Relaxed structures: Ga2InN3

In Ga2InN3, one In atom in 4 was replaced by Mg, Ge or Hg. All runs used one cell of 24 atoms, in which the atoms and the lattice relaxed.

Mg substituting for In in Ga2InN3 (P3m1), 1 in 4, relaxed in PBEsol (VASP):
{"group": "P3m1", "cell": {"a": 6.514, "c": 8.135}, "sites": [["Ga", "1b", "1/3", "2/3", 0.989], ["Ga", "1c", "2/3", "1/3", 0.6781], ["Ga", "3d", 0.1639, 0.3279, 0.6748], ["Ga", "3d", 0.3317, 0.1659, 0.995], ["In", "3d", 0.5013, 0.0027, 0.3362], ["Mg", "1a", 0, 0, 0.3391], ["N", "1a", 0, 0, 0.5949], ["N", "1b", "1/3", "2/3", 0.226], ["N", "1c", "2/3", "1/3", 0.9173], ["N", "3d", 0.0001, 0.5001, 0.601], ["N", "3d", 0.1666, 0.3331, 0.915], ["N", "3d", 0.3219, 0.161, 0.2298]]}

Ge substituting for In in Ga2InN3 (P3m1), 1 in 4, relaxed in PBEsol (VASP):
{"group": "P3m1", "cell": {"a": 6.55, "c": 8.034}, "sites": [["Ga", "1b", "1/3", "2/3", 0.987], ["Ga", "1c", "2/3", "1/3", 0.6825], ["Ga", "3d", 0.1665, 0.3331, 0.6708], ["Ga", "3d", 0.3274, 0.1637, 0.994], ["Ge", "1a", 0, 0, 0.3279], ["In", "3d", 0.5003, 0.0006, 0.3377], ["N", "1a", 0, 0, 0.5704], ["N", "1b", "1/3", "2/3", 0.2251], ["N", "1c", "2/3", "1/3", 0.9303], ["N", "3d", 0.1647, 0.3295, 0.913], ["N", "3d", 0.3034, 0.1517, 0.2385], ["N", "3d", 0.5008, 0.0016, 0.6049]]}

Hg substituting for In in Ga2InN3 (P3m1), 1 in 4, relaxed in PBEsol (VASP):
{"group": "P3m1", "cell": {"a": 6.546, "c": 8.236}, "sites": [["Ga", "1b", "1/3", "2/3", 0.9941], ["Ga", "1c", "2/3", "1/3", 0.6747], ["Ga", "3d", 0.1674, 0.3347, 0.6789], ["Ga", "3d", 0.3337, 0.1668, 0.9891], ["Hg", "1a", 0, 0, 0.3521], ["In", "3d", 0.0006, 0.5003, 0.3366], ["N", "1a", 0, 0, 0.6182], ["N", "1b", "1/3", "2/3", 0.2278], ["N", "1c", "2/3", "1/3", 0.9103], ["N", "3d", 0.0005, 0.5002, 0.5996], ["N", "3d", 0.1679, 0.3358, 0.9159], ["N", "3d", 0.3416, 0.1708, 0.2209]]}
